BaCeGe2 (Cmcm)

BaCeGe2 was modelled from BaLaSi2 (Cmcm) by replacing Si by Ge, then replacing La by Ce.

We optimised the atoms and lattice with plane-wave PBEsol, keeping the symmetry. We then ran the hybrid HSE06 on the result. For comparison we relaxed it with the machine-learned potential PET-OMat-S and r2SCAN.

Computing times, on virtual CPUs of a shared AMD EPYC server
Method | k-points | One run
PBEsol | 8×8×5 | 2.8 min on 1 CPU
r2SCAN | 8×8×5 | 2.3 min on 4 CPUs
HSE06 | 7×7×4 | 23 min on 16 CPUs
HSE12s | 7×7×4 | 29 min on 16 CPUs
PET-OMat-S | n/a | under 1 s on 1 CPU
One run is the wall time to compute the 8-atom cell from scratch, at fixed geometry with those k-points, plus any analysis of its bands, orbitals and charges, which differs between methods.

PBEsol: Without U the 4f levels lie too near the Fermi level. HSE06: An open 4f shell can settle in one of several states, which need not be the lowest. r2SCAN: Without U the 4f levels lie too near the Fermi level. HSE06 tends to make a metal's bands too wide and its moments too large, so a GGA is often nearer to measurement. The density of states is a broadened average over interpolated bands, and can be 20% or more from the value at the Fermi level itself. Bulk BaCeGe2 was computed with parallel spins. At its relaxed geometry under PBEsol, the lower of two antiparallel starts ends within 15 meV per magnetic atom, so the true order is left open.

Property | Method and value
Formation energy (eV/atom) | PBEsol gives −0.646, PET-OMat-S gives −0.635
Spin moment per atom (μB) | PBEsol gives 0.25, HSE06 gives 0.42, r2SCAN gives 0.44
Volume per atom (Å³) | PBEsol gives 27.66, PET-OMat-S gives 29.58
Bulk modulus (GPa) | PET-OMat-S gives 39
Density of states at E_F (states/eV per atom) | PBEsol gives 2.40, HSE06 gives 0.39, r2SCAN gives 1.16

It has no band gap in PBEsol. It has none in HSE06 or HSE12s either.

At 0 K, PET-OMat-S finds no imaginary vibration in a supercell of 64 atoms.

{"space_group": "Cmcm (No. 63)", "abc_angstrom": [4.51, 14.806, 6.626], "angles": [90, 90, 90], "sites": [["Ge", "8f", 0, 0.4166, 0.0521], ["Ba", "4c", 0, 0.2255, 0.75], ["Ce", "4c", 0, 0.04, 0.25]]}